Crystal record: CdMg3SeTeS2 (Pmm2)

This crystal was modelled from CdZn3SeTe3 (Pmm2; itself made from ZnTe by substitution) by replacing Zn by Mg, then replacing 66.7% of the Te by S in an ordered pattern.

The geometry is from PBEsol (VASP, 450 eV cutoff) under symmetry constraints. Values from the machine-learned potential PET-MAD-S 1.6 follow a separate relaxation.

Computing times, on virtual CPUs of a shared server
Method | k-points | One run
PBEsol (VASP) | 6×3×4 | 70 s on 1 CPU
PET-MAD-S 1.6 | n/a | under 1 s on 1 CPU
One run is the wall time to compute the 8-atom cell from scratch, at fixed geometry with those k-points, plus any analysis of its bands, orbitals and charges, which differs between methods.

Spin-orbit coupling is left out of the properties listed below, though the crystal holds Te. The formation energy's elemental references include the S8 molecule.

Property | Method and value
Band gap (eV) | PBEsol gives 1.38
Formation energy (eV/atom) | PBEsol gives −1.008, PET-MAD-S 1.6 gives −1.258
Volume per atom (Å³) | PBEsol gives 26.35, PET-MAD-S 1.6 gives 26.65
Mean static permittivity | PBEsol gives 8.0
Bulk modulus (GPa) | PBEsol gives 50, PET-MAD-S 1.6 gives 49
Harmonic-mean electron mass (m_e) | PBEsol gives 0.196
Long-wavelength refractive index | PBEsol gives 2.29

In PBEsol the gap is nearly direct; the valence edge is mainly Te p.

At 0 K, PBEsol finds no imaginary vibration at the zone centre. Its PBEsol energy of mixing from CdMg3SeTe3 and CdMg3SeS3 in the Pmm2 structure is +34 meV/atom.

The crystal is orthorhombic (Pmm2). Its primitive cell in fractional coordinates:
a, b, c = 4.226, 8.457, 5.898 Å; α, β, γ = 90°, 90°, 90°
Mg 0 0 0.4532
Mg 0.5 0.2611 0.0255
Mg 0.5 0.7389 0.0255
Se 0.5 0.5 0.7617
Cd 0 0.5 0.4977
Te 0.5 0 0.7482
S 0 0.254 0.2441
S 0 0.746 0.2441

Cd has 2 S at 2.56 and 2 Se at 2.62 Å.